Relaxed structures: Al2PAs

In Al2PAs, a fraction x of the Al atoms was replaced by Ga. Every composition used one cell of 8 atoms with 4 of these sites, and the atoms and the lattice relaxed.

Al2PAs (Pmc21), relaxed in PBEsol (VASP):
{"group": "Pmc2_1", "cell": {"a": 3.935, "b": 6.813, "c": 6.46}, "sites": [["Al", "2a", 0, 0.3402, 0.9929], ["Al", "2b", 0.5, 0.1738, 0.5058], ["As", "2b", 0.5, 0.1681, 0.1249], ["P", "2a", 0, 0.3351, 0.6244]]}

Al2PAs (Pmc21), relaxed in LDA (GPAW):
{"group": "Pmc2_1", "cell": {"a": 3.906, "b": 6.764, "c": 6.417}, "sites": [["Al", "2a", 0, 0.3399, 0.9931], ["Al", "2b", 0.5, 0.1735, 0.5055], ["As", "2b", 0.5, 0.1681, 0.125], ["P", "2a", 0, 0.3351, 0.6244]]}

Al2PAs (Pmc21), relaxed in vdW-DF (SIESTA):
{"group": "Pmc2_1", "cell": {"a": 4.011, "b": 6.951, "c": 6.603}, "sites": [["Al", "2a", 0, 0.3407, 0.9923], ["Al", "2b", 0.5, 0.1745, 0.5059], ["As", "2b", 0.5, 0.1682, 0.125], ["P", "2a", 0, 0.3357, 0.6247]]}

Al3GaP2As2 (Pm), relaxed in PBEsol (VASP):
{"group": "Pm", "cell": {"a": 6.457, "b": 3.929, "c": 6.803, "beta": 90.04}, "sites": [["Al", "1a", 0.4928, 0, 0.3403], ["Al", "1b", 0.0053, 0.5, 0.1743], ["Al", "1b", 0.5067, 0.5, 0.8257], ["As", "1b", 0.1252, 0.5, 0.8315], ["As", "1b", 0.6247, 0.5, 0.1681], ["Ga", "1a", 0.9923, 0, 0.6597], ["P", "1a", 0.1241, 0, 0.3358], ["P", "1a", 0.625, 0, 0.6647]]}

Al3GaP2As2 (Pm), relaxed in LDA (GPAW):
{"group": "Pm", "cell": {"a": 6.421, "b": 3.904, "c": 6.761, "beta": 90.07}, "sites": [["Al", "1a", 0.4931, 0, 0.3396], ["Al", "1b", 0.0047, 0.5, 0.1741], ["Al", "1b", 0.5064, 0.5, 0.8262], ["As", "1b", 0.1258, 0.5, 0.8326], ["As", "1b", 0.625, 0.5, 0.1681], ["Ga", "1a", 0.9928, 0, 0.6604], ["P", "1a", 0.1247, 0, 0.3344], ["P", "1a", 0.6236, 0, 0.6647]]}

Al3GaP2As2 (Pm), relaxed in vdW-DF (SIESTA):
{"group": "Pm", "cell": {"a": 6.624, "b": 4.019, "c": 6.967, "beta": 90.05}, "sites": [["Al", "1a", 0.4924, 0, 0.34], ["Al", "1b", 0.0051, 0.5, 0.1753], ["Al", "1b", 0.5069, 0.5, 0.8258], ["As", "1b", 0.127, 0.5, 0.8344], ["As", "1b", 0.6256, 0.5, 0.1684], ["Ga", "1a", 0.9919, 0, 0.6592], ["P", "1a", 0.1259, 0, 0.3328], ["P", "1a", 0.6212, 0, 0.664]]}

AlGaPAs (Pmc21), relaxed in PBEsol (VASP):
{"group": "Pmc2_1", "cell": {"a": 3.923, "b": 6.79, "c": 6.458}, "sites": [["Al", "2a", 0, 0.3401, 0.9929], ["As", "2b", 0.5, 0.1679, 0.1254], ["Ga", "2b", 0.5, 0.1734, 0.5051], ["P", "2a", 0, 0.3347, 0.6246]]}

AlGaPAs (Pmc21), relaxed in LDA (GPAW):
{"group": "Pmc2_1", "cell": {"a": 3.906, "b": 6.752, "c": 6.425}, "sites": [["Al", "2a", 0, 0.3399, 0.9932], ["As", "2b", 0.5, 0.1689, 0.1247], ["Ga", "2b", 0.5, 0.1727, 0.5046], ["P", "2a", 0, 0.3355, 0.6256]]}

AlGaPAs (Pmc21), relaxed in vdW-DF (SIESTA):
{"group": "Pmc2_1", "cell": {"a": 4.036, "b": 6.978, "c": 6.644}, "sites": [["Al", "2a", 0, 0.3413, 0.9924], ["As", "2b", 0.5, 0.171, 0.1227], ["Ga", "2b", 0.5, 0.1744, 0.5052], ["P", "2a", 0, 0.3383, 0.6276]]}

AlGa3P2As2 (Pm), relaxed in PBEsol (VASP):
{"group": "Pm", "cell": {"a": 6.451, "b": 3.916, "c": 6.782, "beta": 90.0}, "sites": [["Al", "1a", 0.4928, 0, 0.3401], ["As", "1b", 0.1254, 0.5, 0.8319], ["As", "1b", 0.6252, 0.5, 0.1676], ["Ga", "1a", 0.9923, 0, 0.66], ["Ga", "1b", 0.0049, 0.5, 0.1739], ["Ga", "1b", 0.5059, 0.5, 0.8259], ["P", "1a", 0.1242, 0, 0.3356], ["P", "1a", 0.6252, 0, 0.665]]}

AlGa3P2As2 (Pm), relaxed in LDA (GPAW):
{"group": "Pm", "cell": {"a": 6.425, "b": 3.902, "c": 6.753, "beta": 90.02}, "sites": [["Al", "1a", 0.4933, 0, 0.3396], ["As", "1b", 0.1253, 0.5, 0.832], ["As", "1b", 0.6247, 0.5, 0.1686], ["Ga", "1a", 0.993, 0, 0.6604], ["Ga", "1b", 0.0041, 0.5, 0.1732], ["Ga", "1b", 0.5053, 0.5, 0.827], ["P", "1a", 0.1257, 0, 0.3351], ["P", "1a", 0.6247, 0, 0.6641]]}

AlGa3P2As2 (Pm), relaxed in vdW-DF (SIESTA):
{"group": "Pm", "cell": {"a": 6.664, "b": 4.043, "c": 6.998, "beta": 90.02}, "sites": [["Al", "1a", 0.4926, 0, 0.3406], ["As", "1b", 0.1245, 0.5, 0.8319], ["As", "1b", 0.6233, 0.5, 0.1711], ["Ga", "1a", 0.9923, 0, 0.6585], ["Ga", "1b", 0.0046, 0.5, 0.1751], ["Ga", "1b", 0.506, 0.5, 0.8259], ["P", "1a", 0.1285, 0, 0.3355], ["P", "1a", 0.6242, 0, 0.6614]]}

Ga2PAs (Pmc21), relaxed in PBEsol (VASP):
{"group": "Pmc2_1", "cell": {"a": 3.91, "b": 6.771, "c": 6.442}, "sites": [["As", "2b", 0.5, 0.1683, 0.1252], ["Ga", "2a", 0, 0.3406, 0.9923], ["Ga", "2b", 0.5, 0.1742, 0.5057], ["P", "2a", 0, 0.3355, 0.6248]]}

Ga2PAs (Pmc21), relaxed in LDA (GPAW):
{"group": "Pmc2_1", "cell": {"a": 3.899, "b": 6.752, "c": 6.426}, "sites": [["As", "2b", 0.5, 0.1681, 0.1253], ["Ga", "2a", 0, 0.3396, 0.993], ["Ga", "2b", 0.5, 0.1733, 0.5048], ["P", "2a", 0, 0.3352, 0.6249]]}

Ga2PAs (Pmc21), relaxed in vdW-DF (SIESTA):
{"group": "Pmc2_1", "cell": {"a": 4.051, "b": 7.017, "c": 6.686}, "sites": [["As", "2b", 0.5, 0.1683, 0.1251], ["Ga", "2a", 0, 0.3409, 0.9924], ["Ga", "2b", 0.5, 0.1747, 0.5053], ["P", "2a", 0, 0.3358, 0.6252]]}
